Crystal record: Hf2NbZr3Zn6 (Cmm2)

This crystal was modelled from HfZrCd2 (P4mm; itself made from HfCd by substitution) by replacing Cd by Zn, then replacing 33.3% of the Hf by Nb in an ordered pattern.

Method
We optimised the atoms and lattice with plane-wave PBE in VASP, keeping the symmetry. For comparison we relaxed it with the machine-learned potential SevenNet-0.

Computing times, on virtual CPUs of a shared server
Method | k-points | One run
PBE (VASP) | 8×8×4 | 2.8 min on 6 CPUs
SevenNet-0 | n/a | under 1 s on 1 CPU
One run is the wall time to compute the 12-atom cell from scratch, at fixed geometry with those k-points, plus any analysis of its bands, orbitals and charges, which differs between methods.

The density of states is a broadened average over interpolated bands, and can be 20% or more from the value at the Fermi level itself.

Structure
Orthorhombic, Cmm2 (No. 35), with a = 4.278 Å, b = 12.818 Å, c = 7.982 Å
Zr 2a (0, 0, 0.853), 4e (0, 0.3332, 0.859)
Zn 2a (0, 0, 0.401), 4e (0, 0.3346, 0.397), 2b (0, 1/2, 0.596), 4e (0, 0.1689, 0.597)
Nb 2b (0, 1/2, 0.150)
Hf 4e (0, 0.1618, 0.147)

Properties
Property | Method and value
Formation energy (eV/atom) | PBE gives −0.125, SevenNet-0 gives −0.154
Volume per atom (Å³) | PBE gives 18.24, SevenNet-0 gives 18.46
Bulk modulus (GPa) | SevenNet-0 gives 72
Density of states within 0.4 eV of E_F (states/eV per atom) | PBE gives 0.69

It has no band gap in PBE.

Stability
At 0 K, SevenNet-0 finds no imaginary vibration in a supercell of 48 atoms.